Trigonal InAg4Cd2Sn from first principles

InAg4Cd2Sn was built from MgAg4Cd2Sn (R-3m; itself made from MgAg2Cd by substitution) by replacing Mg by In.

The geometry is from PBE (VASP, 450 eV cutoff) under symmetry constraints. Values from the machine-learned potential PET-OMAD-S follow a separate relaxation.

Computing times, on virtual CPUs of a shared server
Method | k-points | One run
PBE (VASP) | 8×8×8 | 2.8 min on 2 CPUs
r2SCAN+rVV10 (VASP) | 8×8×8 | 6.6 min on 6 CPUs
PET-OMAD-S | n/a | under 1 s on 1 CPU
One run is the wall time to compute the 8-atom cell from scratch, at fixed geometry with those k-points, plus any analysis of its bands, orbitals and charges, which differs between methods.

A machine-learned potential finds that this structure, once disturbed, distorts and gains at least 31 meV per atom. The density of states is a broadened average over interpolated bands, and can be 20% or more from the value at the Fermi level itself.

The crystal is trigonal, R-3m (No. 166, hexagonal axes), with a = 4.922 Å, c = 23.675 Å. Its sites are In 3a (0, 0, 0); Ag 6c (0, 0, 0.3733), 6c (0, 0, 0.1239); Cd 6c (0, 0, 0.2498); Sn 3b (0, 0, 1/2).

At 0 K, PET-OMAD-S finds almost no stiffness against one strain.

Method | Formation energy (eV/atom) | Volume per atom (Å³) | Density of states at E_F (states/eV per atom)
PBE | 0.017 | 20.70 | 0.30
PET-OMAD-S | −0.003 | 19.20 | n/a

It has no band gap in PBE.